Relaxed structures: Ga2AlP2As

Biaxial strain was applied to Ga2AlP2As in the (001) plane. Positive strain is tensile. Indices refer to the conventional cell of the ordered crystal (I-4m2). The atoms and the rest of the lattice relaxed, so that the only stress is the imposed one.

Ga2AlP2As (I-4m2), relaxed in r2SCAN-L (VASP):
{"group": "I-4m2", "cell": {"a": 3.916, "c": 16.547}, "sites": [["Al", "2a", 0, 0, 0], ["As", "2c", 0, 0.5, 0.25], ["Ga", "4e", 0, 0, 0.3376], ["P", "4f", 0, 0.5, 0.5806]]}

Ga2AlP2As (I-4m2), relaxed in r2SCAN+D3(BJ) (GPAW):
{"group": "I-4m2", "cell": {"a": 3.908, "c": 16.533}, "sites": [["Al", "2a", 0, 0, 0], ["As", "2c", 0, 0.5, 0.25], ["Ga", "4e", 0, 0, 0.337], ["P", "4f", 0, 0.5, 0.5809]]}

Ga2AlP2As (I-4m2), -0.75% biaxial strain in the (001) plane, relaxed in r2SCAN (VASP):
{"group": "I-4m2", "cell": {"a": 3.883, "c": 16.672}, "sites": [["Al", "2a", 0, 0, 0], ["As", "2c", 0, 0.5, 0.25], ["Ga", "4e", 0, 0, 0.3371], ["P", "4f", 0, 0.5, 0.5813]]}

Ga2AlP2As (I-4m2), -0.75% biaxial strain in the (001) plane, relaxed in PBEsol (Quantum ESPRESSO):
{"group": "I-4m2", "cell": {"a": 3.878, "c": 16.649}, "sites": [["Al", "2a", 0, 0, 0], ["As", "2c", 0, 0.5, 0.25], ["Ga", "4e", 0, 0, 0.3373], ["P", "4f", 0, 0.5, 0.5814]]}

Ga2AlP2As (I-4m2), -0.75% biaxial strain in the (001) plane, relaxed in LDA (GPAW):
{"group": "I-4m2", "cell": {"a": 3.864, "c": 16.584}, "sites": [["Al", "2a", 0, 0, 0], ["As", "2c", 0, 0.5, 0.25], ["Ga", "4e", 0, 0, 0.337], ["P", "4f", 0, 0.5, 0.581]]}

Ga2AlP2As (I-4m2), -0.75% biaxial strain in the (001) plane, relaxed in r2SCAN-L (VASP):
{"group": "I-4m2", "cell": {"a": 3.886, "c": 16.667}, "sites": [["Al", "2a", 0, 0, 0], ["As", "2c", 0, 0.5, 0.25], ["Ga", "4e", 0, 0, 0.3375], ["P", "4f", 0, 0.5, 0.5808]]}

Ga2AlP2As (I-4m2), -0.75% biaxial strain in the (001) plane, relaxed in r2SCAN+D3(BJ) (GPAW):
{"group": "I-4m2", "cell": {"a": 3.879, "c": 16.651}, "sites": [["Al", "2a", 0, 0, 0], ["As", "2c", 0, 0.5, 0.25], ["Ga", "4e", 0, 0, 0.3369], ["P", "4f", 0, 0.5, 0.581]]}

Ga2AlP2As (I-4m2), -1.5% biaxial strain in the (001) plane, relaxed in r2SCAN (VASP):
{"group": "I-4m2", "cell": {"a": 3.853, "c": 16.781}, "sites": [["Al", "2a", 0, 0, 0], ["As", "2c", 0, 0.5, 0.25], ["Ga", "4e", 0, 0, 0.3371], ["P", "4f", 0, 0.5, 0.5814]]}

Ga2AlP2As (I-4m2), -1.5% biaxial strain in the (001) plane, relaxed in PBEsol (Quantum ESPRESSO):
{"group": "I-4m2", "cell": {"a": 3.849, "c": 16.765}, "sites": [["Al", "2a", 0, 0, 0], ["As", "2c", 0, 0.5, 0.25], ["Ga", "4e", 0, 0, 0.3372], ["P", "4f", 0, 0.5, 0.5815]]}

Ga2AlP2As (I-4m2), -1.5% biaxial strain in the (001) plane, relaxed in LDA (GPAW):
{"group": "I-4m2", "cell": {"a": 3.835, "c": 16.705}, "sites": [["Al", "2a", 0, 0, 0], ["As", "2c", 0, 0.5, 0.25], ["Ga", "4e", 0, 0, 0.337], ["P", "4f", 0, 0.5, 0.5811]]}

Ga2AlP2As (I-4m2), -1.5% biaxial strain in the (001) plane, relaxed in r2SCAN-L (VASP):
{"group": "I-4m2", "cell": {"a": 3.857, "c": 16.782}, "sites": [["Al", "2a", 0, 0, 0], ["As", "2c", 0, 0.5, 0.25], ["Ga", "4e", 0, 0, 0.3374], ["P", "4f", 0, 0.5, 0.5809]]}

Ga2AlP2As (I-4m2), -1.5% biaxial strain in the (001) plane, relaxed in r2SCAN+D3(BJ) (GPAW):
{"group": "I-4m2", "cell": {"a": 3.849, "c": 16.767}, "sites": [["Al", "2a", 0, 0, 0], ["As", "2c", 0, 0.5, 0.25], ["Ga", "4e", 0, 0, 0.3369], ["P", "4f", 0, 0.5, 0.5811]]}

Ga2AlP2As (I-4m2), -2.25% biaxial strain in the (001) plane, relaxed in r2SCAN (VASP):
{"group": "I-4m2", "cell": {"a": 3.824, "c": 16.891}, "sites": [["Al", "2a", 0, 0, 0], ["As", "2c", 0, 0.5, 0.25], ["Ga", "4e", 0, 0, 0.337], ["P", "4f", 0, 0.5, 0.5815]]}

Ga2AlP2As (I-4m2), -2.25% biaxial strain in the (001) plane, relaxed in PBEsol (Quantum ESPRESSO):
{"group": "I-4m2", "cell": {"a": 3.82, "c": 16.88}, "sites": [["Al", "2a", 0, 0, 0], ["As", "2c", 0, 0.5, 0.25], ["Ga", "4e", 0, 0, 0.3372], ["P", "4f", 0, 0.5, 0.5816]]}

Ga2AlP2As (I-4m2), -2.25% biaxial strain in the (001) plane, relaxed in LDA (GPAW):
{"group": "I-4m2", "cell": {"a": 3.806, "c": 16.824}, "sites": [["Al", "2a", 0, 0, 0], ["As", "2c", 0, 0.5, 0.25], ["Ga", "4e", 0, 0, 0.3369], ["P", "4f", 0, 0.5, 0.5812]]}

Ga2AlP2As (I-4m2), -2.25% biaxial strain in the (001) plane, relaxed in r2SCAN-L (VASP):
{"group": "I-4m2", "cell": {"a": 3.828, "c": 16.892}, "sites": [["Al", "2a", 0, 0, 0], ["As", "2c", 0, 0.5, 0.25], ["Ga", "4e", 0, 0, 0.3373], ["P", "4f", 0, 0.5, 0.581]]}

Ga2AlP2As (I-4m2), -2.25% biaxial strain in the (001) plane, relaxed in r2SCAN+D3(BJ) (GPAW):
{"group": "I-4m2", "cell": {"a": 3.82, "c": 16.882}, "sites": [["Al", "2a", 0, 0, 0], ["As", "2c", 0, 0.5, 0.25], ["Ga", "4e", 0, 0, 0.3368], ["P", "4f", 0, 0.5, 0.5812]]}

Ga2AlP2As (I-4m2), -2.25% biaxial strain in the (001) plane, other dimensions held, relaxed in r2SCAN (VASP):
{"group": "I-4m2", "cell": {"a": 3.824, "c": 16.561}, "sites": [["Al", "2a", 0, 0, 0], ["As", "2c", 0, 0.5, 0.25], ["Ga", "4e", 0, 0, 0.3371], ["P", "4f", 0, 0.5, 0.5814]]}

Ga2AlP2As (I-4m2), -2.25% biaxial strain in the (001) plane, other dimensions held, relaxed in PBEsol (Quantum ESPRESSO):
{"group": "I-4m2", "cell": {"a": 3.82, "c": 16.531}, "sites": [["Al", "2a", 0, 0, 0], ["As", "2c", 0, 0.5, 0.25], ["Ga", "4e", 0, 0, 0.3373], ["P", "4f", 0, 0.5, 0.5815]]}

Ga2AlP2As (I-4m2), -2.25% biaxial strain in the (001) plane, other dimensions held, relaxed in LDA (GPAW):
{"group": "I-4m2", "cell": {"a": 3.806, "c": 16.463}, "sites": [["Al", "2a", 0, 0, 0], ["As", "2c", 0, 0.5, 0.25], ["Ga", "4e", 0, 0, 0.337], ["P", "4f", 0, 0.5, 0.581]]}

Ga2AlP2As (I-4m2), -2.25% biaxial strain in the (001) plane, other dimensions held, relaxed in r2SCAN-L (VASP):
{"group": "I-4m2", "cell": {"a": 3.828, "c": 16.547}, "sites": [["Al", "2a", 0, 0, 0], ["As", "2c", 0, 0.5, 0.25], ["Ga", "4e", 0, 0, 0.3375], ["P", "4f", 0, 0.5, 0.5809]]}

Ga2AlP2As (I-4m2), -2.25% biaxial strain in the (001) plane, other dimensions held, relaxed in r2SCAN+D3(BJ) (GPAW):
{"group": "I-4m2", "cell": {"a": 3.82, "c": 16.533}, "sites": [["Al", "2a", 0, 0, 0], ["As", "2c", 0, 0.5, 0.25], ["Ga", "4e", 0, 0, 0.337], ["P", "4f", 0, 0.5, 0.5811]]}
